Relaxed structures: Nb2Mo2SSe7

In Nb2Mo2SSe7, one Se atom in 21 (site 5 of 7) was replaced by P or Te. All runs used one cell of 36 atoms, in which the atoms and the lattice relaxed.

Nb2Mo2SSe7 (P3m1), relaxed in PBE+D3(BJ) (VASP):
{"group": "P3m1", "cell": {"a": 3.335, "c": 25.078}, "sites": [["Mo", "1b", "1/3", "2/3", 0.6253], ["Mo", "1c", "2/3", "1/3", 0.3742], ["Nb", "1b", "1/3", "2/3", 0.1206], ["Nb", "1c", "2/3", "1/3", 0.8771], ["S", "1c", "2/3", "1/3", 0.0599], ["Se", "1b", "1/3", "2/3", 0.3082], ["Se", "1b", "1/3", "2/3", 0.4401], ["Se", "1b", "1/3", "2/3", 0.8086], ["Se", "1b", "1/3", "2/3", 0.9455], ["Se", "1c", "2/3", "1/3", 0.1899], ["Se", "1c", "2/3", "1/3", 0.5594], ["Se", "1c", "2/3", "1/3", 0.6913]]}

P substituting for Se (site 5 of 7) in Nb2Mo2SSe7 (P3m1), 1 in 21, relaxed in PBE+D3(BJ) (VASP):
{"group": "P31m", "cell": {"a": 5.781, "c": 24.791}, "sites": [["Mo", "1a", 0, 0, 0.3766], ["Mo", "2b", "1/3", "2/3", 0.3766], ["Mo", "3c", 0, 0.6705, 0.628], ["Nb", "1a", 0, 0, 0.8775], ["Nb", "2b", "1/3", "2/3", 0.8767], ["Nb", "3c", 0, 0.6667, 0.1226], ["P", "1a", 0, 0, 0.6878], ["S", "3c", 0, 0.6657, 0.9381], ["Se", "1a", 0, 0, 0.0534], ["Se", "1a", 0, 0, 0.1916], ["Se", "1a", 0, 0, 0.5604], ["Se", "2b", "1/3", "2/3", 0.0534], ["Se", "2b", "1/3", "2/3", 0.1916], ["Se", "2b", "1/3", "2/3", 0.5615], ["Se", "2b", "1/3", "2/3", 0.6938], ["Se", "3c", 0, 0.6667, 0.3098], ["Se", "3c", 0, 0.6667, 0.4432], ["Se", "3c", 0, 0.6689, 0.8069]]}

Te substituting for Se (site 5 of 7) in Nb2Mo2SSe7 (P3m1), 1 in 21, relaxed in PBE+D3(BJ) (VASP):
{"group": "P31m", "cell": {"a": 5.792, "c": 25.166}, "sites": [["Mo", "1a", 0, 0, 0.6257], ["Mo", "2b", "1/3", "2/3", 0.6257], ["Mo", "3c", 0, 0.3391, 0.3772], ["Nb", "1a", 0, 0, 0.1192], ["Nb", "2b", "1/3", "2/3", 0.1187], ["Nb", "3c", 0, 0.3333, 0.8766], ["S", "3c", 0, 0.3326, 0.0586], ["Se", "1a", 0, 0, 0.4409], ["Se", "1a", 0, 0, 0.8084], ["Se", "1a", 0, 0, 0.9445], ["Se", "2b", "1/3", "2/3", 0.311], ["Se", "2b", "1/3", "2/3", 0.4431], ["Se", "2b", "1/3", "2/3", 0.8085], ["Se", "2b", "1/3", "2/3", 0.9446], ["Se", "3c", 0, 0.3331, 0.5602], ["Se", "3c", 0, 0.3334, 0.6914], ["Se", "3c", 0, 0.3348, 0.1878], ["Te", "1a", 0, 0, 0.3028]]}
